Relaxed structures: MgLa2GeO6

In MgLa2GeO6, every Ge atom was replaced by Si, Ti or Hf. Each began in the structure of MgLa2GeO6, and the atoms and the lattice relaxed within its symmetry.

MgLa2GeO6 (R-3), relaxed in LDA+U:
{"group": "R-3", "cell": {"a": 5.454, "c": 13.128}, "sites": [["Ge", "3b", 0, 0, 0.5], ["La", "6c", 0, 0, 0.2505], ["Mg", "3a", 0, 0, 0], ["O", "18f", 0.0134, 0.4481, 0.2481]]}

MgLa2SiO6 (R-3), relaxed in LDA+U:
{"group": "R-3", "cell": {"a": 5.329, "c": 12.956}, "sites": [["La", "6c", 0, 0, 0.2502], ["Mg", "3a", 0, 0, 0], ["O", "18f", 0.0208, 0.4736, 0.2456], ["Si", "3b", 0, 0, 0.5]]}

MgLa2SiO6 (R-3), relaxed in r2SCAN+D3(BJ):
{"group": "R-3", "cell": {"a": 5.378, "c": 13.099}, "sites": [["La", "6c", 0, 0, 0.2502], ["Mg", "3a", 0, 0, 0], ["O", "18f", 0.0214, 0.4761, 0.2453], ["Si", "3b", 0, 0, 0.5]]}

MgLa2TiO6 (R-3), relaxed in LDA+U:
{"group": "R-3", "cell": {"a": 5.524, "c": 13.234}, "sites": [["La", "6c", 0, 0, 0.2497], ["Mg", "3a", 0, 0, 0], ["O", "18f", 0.0089, 0.4331, 0.2491], ["Ti", "3b", 0, 0, 0.5]]}

MgLa2TiO6 (R-3), relaxed in r2SCAN+D3(BJ):
{"group": "R-3", "cell": {"a": 5.572, "c": 13.403}, "sites": [["La", "6c", 0, 0, 0.2498], ["Mg", "3a", 0, 0, 0], ["O", "18f", 0.0095, 0.4355, 0.2488], ["Ti", "3b", 0, 0, 0.5]]}

MgLa2HfO6 (R-3), unstable to distortion according to a learned potential, relaxed in LDA+U:
{"group": "R-3", "cell": {"a": 5.661, "c": 13.512}, "sites": [["Hf", "3b", 0, 0, 0.5], ["La", "6c", 0, 0, 0.2474], ["Mg", "3a", 0, 0, 0], ["O", "18f", 0.0008, 0.5867, 0.7501]]}

MgLa2HfO6 (R-3), unstable to distortion according to a learned potential, relaxed in r2SCAN+D3(BJ):
{"group": "R-3", "cell": {"a": 5.715, "c": 13.719}, "sites": [["Hf", "3b", 0, 0, 0.5], ["La", "6c", 0, 0, 0.248], ["Mg", "3a", 0, 0, 0], ["O", "18f", 0.0003, 0.4148, 0.2499]]}

MgLa2HfO6 (R-3), held on the lattice of MgLa2GeO6, relaxed in r2SCAN:
{"group": "R-3", "cell": {"a": 5.521, "c": 13.333}, "sites": [["Hf", "3b", 0, 0, 0.5], ["La", "6c", 0, 0, 0.2485], ["Mg", "3a", 0, 0, 0], ["O", "18f", 0.0045, 0.5809, 0.7491]]}

MgLa2HfO6 (R-3), held on the lattice of MgLa2GeO6, relaxed in LDA+U:
{"group": "R-3", "cell": {"a": 5.454, "c": 13.13}, "sites": [["Hf", "3b", 0, 0, 0.5], ["La", "6c", 0, 0, 0.2483], ["Mg", "3a", 0, 0, 0], ["O", "18f", 0.0057, 0.5818, 0.749]]}

MgLa2HfO6 (R-3), held on the lattice of MgLa2GeO6, relaxed in r2SCAN+D3(BJ):
{"group": "R-3", "cell": {"a": 5.501, "c": 13.286}, "sites": [["Hf", "3b", 0, 0, 0.5], ["La", "6c", 0, 0, 0.2486], ["Mg", "3a", 0, 0, 0], ["O", "18f", 0.0049, 0.5805, 0.749]]}
